Relaxed structures: MgGeN2

In MgGeN2, every Ge atom was replaced by Si or Sn. Each began in the structure of MgGeN2, and the atoms and the lattice relaxed within its symmetry.

MgSiN2 (R3m), relaxed in r2SCAN:
{"group": "R3m", "cell": {"a": 3.072, "c": 15.858}, "sites": [["Mg", "3a", 0, 0, 0.9966], ["N", "3a", 0, 0, 0.1329], ["N", "3a", 0, 0, 0.6117], ["Si", "3a", 0, 0, 0.5088]]}

MgSnN2 (R3m), relaxed in r2SCAN:
{"group": "R3m", "cell": {"a": 3.406, "c": 16.792}, "sites": [["Mg", "3a", 0, 0, 0.9957], ["N", "3a", 0, 0, 0.1234], ["N", "3a", 0, 0, 0.6247], ["Sn", "3a", 0, 0, 0.5062]]}

MgSiN2 (R3m), held on the lattice of MgGeN2, relaxed in r2SCAN:
{"group": "R3m", "cell": {"a": 3.197, "c": 16.168}, "sites": [["Mg", "3a", 0, 0, 0.9944], ["N", "3a", 0, 0, 0.1343], ["N", "3a", 0, 0, 0.6117], ["Si", "3a", 0, 0, 0.5096]]}
